Crystal record: Al2Ga6PAs7 (Cm)

This crystal was derived from Ga8PAs7 (Cm; itself made from GaAs by substitution) by replacing 25% of the Ga by Al in an ordered pattern.

The geometry is from PBE (VASP, 450 eV cutoff) under symmetry constraints. Single-point runs followed with the hybrid HSE06@PBE (GPAW). Values from the machine-learned potential MACE-MPA-0 follow a separate relaxation.

Computing times, on virtual CPUs of a shared server
Method | k-points | One run
PBE (VASP) | 7×7×2 | not given
r2SCAN (GPAW) | 7×7×2 | 4.4 min on 8 CPUs
HSE06@PBE (GPAW) | 4×4×1 | 3.3 min on 4 CPUs
MACE-MPA-0 | n/a | under 1 s on 1 CPU
One run is the wall time to compute the 16-atom cell from scratch, at fixed geometry with those k-points, plus any analysis of its bands, orbitals and charges, which differs between methods.

The formation energy's elemental references include orthorhombic P.

The crystal is monoclinic (Cm). Its primitive cell in extended XYZ format, in Å:
16
Lattice="1.1685 -2.0208 6.5956 1.1685 2.0208 6.5956 -13.9929 0 -0.0004" pbc="T T T"
P -4.665 0 5.778
Ga -0.021 0 0.002
Ga -2.407 0 6.595
Ga -4.589 0 13.158
Ga -9.304 0 6.582
Ga -11.661 0 3.287
Ga -4.66 0 3.375
Al -6.975 0 9.868
Al -0.011 0 9.896
As -2.348 0 9.091
As -6.973 0 2.461
As -9.312 0 9.061
As -11.659 0 5.768
As -0.014 0 2.484
As -0.039 0 12.373
As -6.949 0 12.344

At 0 K, MACE-MPA-0 finds no imaginary vibration in a supercell of 64 atoms. Its PBE energy of mixing from Ga8PAs7 and Al8PAs7 in the Cm structure is +5 meV/atom.

Property | Method and value
Band gap (eV) | PBE gives 0.61, HSE06@PBE gives 1.33
Formation energy (eV/atom) | PBE gives −0.387, MACE-MPA-0 gives −0.396
Volume per atom (Å³) | PBE gives 23.31, MACE-MPA-0 gives 23.22
Bulk modulus (GPa) | MACE-MPA-0 gives 72
Harmonic-mean electron mass (m_e) | PBE gives 0.044

In PBE the gap is direct; the valence edge is mainly As p; the conduction edge is mainly Ga s and As s.